Relaxed structures: TiAu3

In TiAu3, every Au atom was replaced by Pd, Cd or Pt. Each began in the structure of TiAu3, and the atoms and the lattice relaxed within its symmetry.

TiAu3 (Pmmn), relaxed in PBEsol (Quantum ESPRESSO):
{"group": "Pmmn", "origin": 2, "cell": {"a": 4.686, "b": 5.829, "c": 4.817}, "sites": [["Au", "2b", 0.25, 0.75, 0.1545], ["Au", "4e", 0.25, 0.0008, 0.666], ["Ti", "2a", 0.25, 0.25, 0.161]]}

TiPd3 (Pmmn), relaxed in r2SCAN (VASP):
{"group": "Pmmn", "origin": 2, "cell": {"a": 4.434, "b": 5.534, "c": 4.854}, "sites": [["Pd", "2b", 0.25, 0.75, 0.1644], ["Pd", "4e", 0.25, 0.0008, 0.6695], ["Ti", "2a", 0.25, 0.25, 0.1616]]}

TiPd3 (Pmmn), relaxed in PBEsol (Quantum ESPRESSO):
{"group": "Pmmn", "origin": 2, "cell": {"a": 4.399, "b": 5.494, "c": 4.813}, "sites": [["Pd", "2b", 0.25, 0.75, 0.1654], ["Pd", "4e", 0.25, 0.0008, 0.6697], ["Ti", "2a", 0.25, 0.25, 0.1622]]}

TiCd3 (Pmmn), unstable to distortion according to a learned potential, relaxed in r2SCAN (VASP):
{"group": "Pmmn", "origin": 2, "cell": {"a": 4.616, "b": 5.963, "c": 5.798}, "sites": [["Cd", "2b", 0.25, 0.75, 0.1837], ["Cd", "4e", 0.25, 0.5064, 0.6614], ["Ti", "2a", 0.25, 0.25, 0.1192]]}

TiCd3 (Pmmn), unstable to distortion according to a learned potential, relaxed in PBEsol (Quantum ESPRESSO):
{"group": "Pmmn", "origin": 2, "cell": {"a": 4.586, "b": 5.931, "c": 5.691}, "sites": [["Cd", "2b", 0.25, 0.75, 0.1837], ["Cd", "4e", 0.25, 0.5057, 0.6626], ["Ti", "2a", 0.25, 0.25, 0.1239]]}

TiPt3 (Pmmn), relaxed in r2SCAN (VASP):
{"group": "Pmmn", "origin": 2, "cell": {"a": 4.449, "b": 5.574, "c": 4.889}, "sites": [["Pt", "2b", 0.25, 0.75, 0.1682], ["Pt", "4e", 0.25, 0.0023, 0.6704], ["Ti", "2a", 0.25, 0.25, 0.1646]]}

TiPt3 (Pmmn), relaxed in PBEsol (Quantum ESPRESSO):
{"group": "Pmmn", "origin": 2, "cell": {"a": 4.416, "b": 5.53, "c": 4.848}, "sites": [["Pt", "2b", 0.25, 0.75, 0.1684], ["Pt", "4e", 0.25, 0.0022, 0.6703], ["Ti", "2a", 0.25, 0.25, 0.1645]]}

TiPt3 (Pmmn), held on the lattice of TiAu3, relaxed in r2SCAN (VASP):
{"group": "Pmmn", "origin": 2, "cell": {"a": 4.733, "b": 5.909, "c": 4.845}, "sites": [["Pt", "2b", 0.25, 0.75, 0.1729], ["Pt", "4e", 0.25, 0.0076, 0.6721], ["Ti", "2a", 0.25, 0.25, 0.1639]]}

TiPt3 (Pmmn), held on the lattice of TiAu3, relaxed in PBEsol (Quantum ESPRESSO):
{"group": "Pmmn", "origin": 2, "cell": {"a": 4.686, "b": 5.828, "c": 4.817}, "sites": [["Pt", "2b", 0.25, 0.75, 0.1739], ["Pt", "4e", 0.25, 0.0057, 0.6724], ["Ti", "2a", 0.25, 0.25, 0.1648]]}
